Computed properties of MnPtSeS3 (Pm)

This crystal was derived from MnPtSe4 (P2/m) by replacing 75% of the Se by S in an ordered pattern.

We optimised the atoms and lattice with plane-wave r2SCAN+rVV10 in VASP, keeping the symmetry. For comparison we relaxed it with rev-vdW-DF2 (VASP) and SCAN+rVV10 (VASP).

Computing times, on virtual CPUs of a shared Intel Xeon server
Method | k-points | One run
r2SCAN+rVV10 (VASP) | 5×7×4 | not given
rev-vdW-DF2 (VASP) | 5×7×4 | not given
r2SCAN (VASP) | 5×7×4 | not given
SCAN+rVV10 (VASP) | 5×7×4 | not given
HSE06 (VASP) | 3×4×2 | not given
PBEsol+DMFT (w2dynamics) | 10×6×6 | 6.8 min on 8 CPUs
One run is the wall time to compute the 6-atom cell from scratch, at fixed geometry with those k-points, plus any analysis of its bands, orbitals and charges, which differs between methods. DMFT's k-points and times are for primitive cells, which can have fewer atoms, and one run covers its bands and all the iterations of its loop.

Spin-orbit coupling is left out of the properties listed below, though the crystal holds Pt. The formation energy's elemental references include antiferromagnetic fcc Mn and the S8 molecule. SCAN+rVV10 is the meta-GGA SCAN with nonlocal correlation for dispersion forces. SCAN+rVV10 typically makes a semiconductor's gap 0.8 eV too narrow. Bulk MnPtSeS3 was computed with parallel spins. At its relaxed geometry under rev-vdW-DF2, the lower of two antiparallel starts ends about 35 meV per magnetic atom lower, so the moment, gap and stability given are not the ground state's.

Monoclinic, Pm (No. 6), with a = 5.550 Å, b = 3.508 Å, c = 6.021 Å, β = 90.3°
Mn 1a (0.990, 0, 0.993)
S 1a (0.226, 0, 0.672), 1a (0.775, 0, 0.331), 1b (0.759, 1/2, 0.838)
Se 1b (0.251, 1/2, 0.162)
Pt 1b (0.999, 1/2, 0.504)

Property | r2SCAN+rVV10 | rev-vdW-DF2 | SCAN+rVV10
Band gap (eV) | 0.00 | 0.00 | 0.12
Formation energy (eV/atom) | −0.624 | −0.505 | −0.647
Spin moment per atom (μB) | 0.50 | 0.46 | 0.50
Volume per atom (Å³) | 19.54 | 18.47 | 19.41
Bulk modulus (GPa) | 39 | 47 | n/a
Shear modulus (GPa) | 25 | 29 | n/a

It has no band gap in r2SCAN+rVV10. Dynamical mean-field theory (PBEsol+DMFT in w2dynamics; U = 6 eV and J = 0.76 eV on Mn d; a static U of 3 eV on S p and 3 eV on Se p) describes the paramagnet at 600 K. Such results depend on U and J, and a gap is typically 0.6 eV off. The paramagnet is an insulator, whose states are 6% Mn d just below the gap and 37% just above. It has a gap of about 0.6 eV and unscreened d moments of up to 3.3 μB.

At 0 K, rev-vdW-DF2 finds no imaginary vibration at the zone centre. Its r2SCAN+rVV10 energy of mixing from MnPtSe4 and MnPtS4 in the P2/m structure is +4 meV/atom.